Relaxed structures: Li2O

Films of Li2O with (001) faces were cut to different thicknesses. Each has the bulk's composition, and bare surfaces. The in-plane lattice was held at the bulk's, and all atoms relaxed.

The (001) surface of Li2O (P42/mnm), 4.6 Å film, relaxed in HSE06:
9
Lattice="4.2714 0 0 0 4.2714 0 0 0 16.064" pbc="T T F"
Li 3.368 0.903 6.59
O 2.136 2.136 6.574
Li 0.903 3.368 6.59
O 0 0 8.032
Li 1.331 1.331 8.032
Li 2.94 2.94 8.032
Li 3.368 0.903 9.474
O 2.136 2.136 9.49
Li 0.903 3.368 9.474

The (001) surface of Li2O (P42/mnm), 4.6 Å film, relaxed in PBEsol:
9
Lattice="4.2846 0 0 0 4.2846 0 0 0 16.064" pbc="T T F"
Li 3.38 0.904 6.583
O 2.142 2.142 6.571
Li 0.904 3.38 6.583
O 0 0 8.032
Li 1.334 1.334 8.032
Li 2.951 2.951 8.032
Li 3.38 0.904 9.481
O 2.142 2.142 9.493
Li 0.904 3.38 9.481

The (001) surface of Li2O (P42/mnm), 4.6 Å film, relaxed in r2SCAN:
9
Lattice="4.2776 0 0 0 4.2776 0 0 0 16.064" pbc="T T F"
Li 3.376 0.901 6.576
O 2.139 2.139 6.572
Li 0.901 3.376 6.576
O 0 0 8.032
Li 1.332 1.332 8.032
Li 2.945 2.945 8.032
Li 3.376 0.901 9.488
O 2.139 2.139 9.492
Li 0.901 3.376 9.488

The (001) surface of Li2O (P42/mnm), 9.2 Å film, relaxed in HSE06:
18
Lattice="4.2714 0 0 0 4.2714 0 0 0 20.66" pbc="T T F"
Li 3.366 0.905 6.592
O 2.136 2.136 6.635
Li 0.905 3.366 6.592
O 0 0 7.969
Li 1.33 1.33 8.067
Li 2.942 2.942 8.067
Li 3.466 0.805 9.546
Li 0.805 3.466 9.546
O 2.136 2.136 9.612
O 0 0 11.048
Li 1.331 1.331 11.114
Li 2.941 2.941 11.114
Li 3.465 0.806 12.593
Li 0.806 3.465 12.593
O 2.136 2.136 12.691
O 0 0 14.025
Li 1.231 1.231 14.068
Li 3.041 3.041 14.068

The (001) surface of Li2O (P42/mnm), 9.2 Å film, relaxed in PBEsol:
18
Lattice="4.2846 0 0 0 4.2846 0 0 0 20.66" pbc="T T F"
Li 3.378 0.906 6.579
O 2.142 2.142 6.629
Li 0.906 3.378 6.579
O 0 0 7.964
Li 1.332 1.332 8.064
Li 2.953 2.953 8.064
Li 3.475 0.81 9.543
Li 0.81 3.475 9.543
O 2.142 2.142 9.612
O 0 0 11.048
Li 1.332 1.332 11.117
Li 2.952 2.952 11.117
Li 3.474 0.81 12.596
Li 0.81 3.474 12.596
O 2.142 2.142 12.696
O 0 0 14.031
Li 1.236 1.236 14.081
Li 3.049 3.049 14.081

The (001) surface of Li2O (P42/mnm), 9.2 Å film, relaxed in r2SCAN:
18
Lattice="4.2776 0 0 0 4.2776 0 0 0 20.66" pbc="T T F"
Li 3.375 0.903 6.571
O 2.139 2.139 6.627
Li 0.903 3.375 6.571
O 0 0 7.964
Li 1.331 1.331 8.062
Li 2.946 2.946 8.062
Li 3.471 0.807 9.543
Li 0.807 3.471 9.543
O 2.139 2.139 9.61
O 0 0 11.05
Li 1.332 1.332 11.117
Li 2.945 2.945 11.117
Li 3.47 0.808 12.598
Li 0.808 3.47 12.598
O 2.139 2.139 12.696
O 0 0 14.033
Li 1.236 1.236 14.089
Li 3.042 3.042 14.089

The (001) surface of Li2O (P42/mnm), 13.8 Å film, relaxed in HSE06:
27
Lattice="4.2714 0 0 0 4.2714 0 0 0 25.2559" pbc="T T F"
Li 3.367 0.904 6.601
O 2.136 2.136 6.635
Li 0.904 3.367 6.601
O 0 0 7.986
Li 1.33 1.33 8.068
Li 2.941 2.941 8.068
Li 3.467 0.805 9.564
O 2.136 2.136 9.603
Li 0.805 3.467 9.564
O 0 0 11.091
Li 1.334 1.334 11.108
Li 2.937 2.937 11.108
Li 3.469 0.802 12.628
O 2.136 2.136 12.628
Li 0.802 3.469 12.628
Li 1.334 1.334 14.148
Li 2.937 2.937 14.148
O 0 0 14.165
Li 3.467 0.805 15.692
O 2.136 2.136 15.653
Li 0.805 3.467 15.692
Li 1.33 1.33 17.187
Li 2.941 2.941 17.187
O 0 0 17.27
O 2.136 2.136 18.621
Li 3.367 0.904 18.655
Li 0.904 3.367 18.655

The (001) surface of Li2O (P42/mnm), 13.8 Å film, relaxed in PBEsol:
27
Lattice="4.2846 0 0 0 4.2846 0 0 0 25.2559" pbc="T T F"
Li 3.379 0.906 6.583
O 2.142 2.142 6.623
Li 0.906 3.379 6.583
O 0 0 7.976
Li 1.333 1.333 8.061
Li 2.952 2.952 8.061
Li 3.475 0.81 9.556
O 2.142 2.142 9.597
Li 0.81 3.475 9.556
O 0 0 11.087
Li 1.336 1.336 11.105
Li 2.949 2.949 11.105
Li 3.478 0.807 12.628
O 2.142 2.142 12.628
Li 0.807 3.478 12.628
O 0 0 14.169
Li 1.336 1.336 14.151
Li 2.949 2.949 14.151
Li 3.475 0.81 15.7
O 2.142 2.142 15.658
Li 0.81 3.475 15.7
Li 1.333 1.333 17.195
Li 2.952 2.952 17.195
O 0 0 17.28
O 2.142 2.142 18.633
Li 3.379 0.906 18.673
Li 0.906 3.379 18.673

The (001) surface of Li2O (P42/mnm), 13.8 Å film, relaxed in r2SCAN:
27
Lattice="4.2776 0 0 0 4.2776 0 0 0 25.2559" pbc="T T F"
Li 3.375 0.903 6.574
O 2.139 2.139 6.62
Li 0.903 3.375 6.574
O 0 0 7.974
Li 1.332 1.332 8.057
Li 2.946 2.946 8.057
Li 3.471 0.806 9.555
O 2.139 2.139 9.594
Li 0.806 3.471 9.555
O 0 0 11.087
Li 1.335 1.335 11.104
Li 2.942 2.942 11.104
Li 3.474 0.804 12.628
O 2.139 2.139 12.628
Li 0.804 3.474 12.628
O 0 0 14.169
Li 1.335 1.335 14.152
Li 2.942 2.942 14.152
Li 3.471 0.806 15.701
O 2.139 2.139 15.662
Li 0.806 3.471 15.701
Li 1.332 1.332 17.199
Li 2.946 2.946 17.199
O 0 0 17.282
O 2.139 2.139 18.635
Li 3.375 0.903 18.682
Li 0.903 3.375 18.682

The (001) surface of Li2O (P42/mnm), 18.4 Å film, relaxed in HSE06:
36
Lattice="4.2714 0 0 0 4.2714 0 0 0 29.8519" pbc="T T F"
Li 3.367 0.904 6.611
O 2.136 2.136 6.645
Li 0.904 3.367 6.611
O 0 0 7.995
Li 1.33 1.33 8.079
Li 2.941 2.941 8.079
Li 3.467 0.805 9.572
O 2.136 2.136 9.615
Li 0.805 3.467 9.572
O 0 0 11.096
Li 1.334 1.334 11.12
Li 2.937 2.937 11.12
Li 3.469 0.802 12.633
O 2.136 2.136 12.645
Li 0.802 3.469 12.633
O 0 0 14.158
Li 1.334 1.334 14.166
Li 2.938 2.938 14.166
Li 3.47 0.802 15.686
O 2.136 2.136 15.694
Li 0.802 3.47 15.686
O 0 0 17.207
Li 1.334 1.334 17.219
Li 2.938 2.938 17.219
Li 3.47 0.802 18.732
Li 0.802 3.47 18.732
O 2.136 2.136 18.756
O 0 0 20.237
Li 1.331 1.331 20.28
Li 2.94 2.94 20.28
Li 3.466 0.805 21.773
Li 0.805 3.466 21.773
O 2.136 2.136 21.857
O 0 0 23.206
Li 1.231 1.231 23.241
Li 3.04 3.04 23.241

The (001) surface of Li2O (P42/mnm), 18.4 Å film, relaxed in PBEsol:
36
Lattice="4.2846 0 0 0 4.2846 0 0 0 29.8519" pbc="T T F"
Li 3.379 0.906 6.587
O 2.142 2.142 6.628
Li 0.906 3.379 6.587
O 0 0 7.979
Li 1.333 1.333 8.066
Li 2.952 2.952 8.066
Li 3.475 0.81 9.559
O 2.142 2.142 9.604
Li 0.81 3.475 9.559
O 0 0 11.087
Li 1.336 1.336 11.112
Li 2.949 2.949 11.112
Li 3.478 0.807 12.627
O 2.142 2.142 12.64
Li 0.807 3.478 12.627
O 0 0 14.156
Li 1.336 1.336 14.165
Li 2.949 2.949 14.165
Li 3.478 0.807 15.687
O 2.142 2.142 15.696
Li 0.807 3.478 15.687
O 0 0 17.211
Li 1.336 1.336 17.225
Li 2.949 2.949 17.225
Li 3.478 0.807 18.74
Li 0.807 3.478 18.74
O 2.142 2.142 18.765
O 0 0 20.248
Li 1.333 1.333 20.293
Li 2.952 2.952 20.293
Li 3.475 0.81 21.786
Li 0.81 3.475 21.786
O 2.142 2.142 21.873
O 0 0 23.223
Li 1.237 1.237 23.265
Li 3.048 3.048 23.265

The (001) surface of Li2O (P42/mnm), 18.4 Å film, relaxed in r2SCAN:
36
Lattice="4.2776 0 0 0 4.2776 0 0 0 29.8519" pbc="T T F"
Li 3.375 0.903 6.577
O 2.139 2.139 6.625
Li 0.903 3.375 6.577
O 0 0 7.977
Li 1.332 1.332 8.061
Li 2.946 2.946 8.061
Li 3.471 0.806 9.557
O 2.139 2.139 9.6
Li 0.806 3.471 9.557
O 0 0 11.086
Li 1.335 1.335 11.109
Li 2.942 2.942 11.109
Li 3.474 0.804 12.626
O 2.139 2.139 12.639
Li 0.804 3.474 12.626
O 0 0 14.156
Li 1.335 1.335 14.164
Li 2.942 2.942 14.164
Li 3.474 0.804 15.688
O 2.139 2.139 15.696
Li 0.804 3.474 15.688
O 0 0 17.213
Li 1.335 1.335 17.226
Li 2.942 2.942 17.226
Li 3.474 0.803 18.743
Li 0.803 3.474 18.743
O 2.139 2.139 18.766
O 0 0 20.252
Li 1.333 1.333 20.295
Li 2.945 2.945 20.295
Li 3.471 0.807 21.791
Li 0.807 3.471 21.791
O 2.139 2.139 21.875
O 0 0 23.227
Li 1.236 1.236 23.275
Li 3.041 3.041 23.275
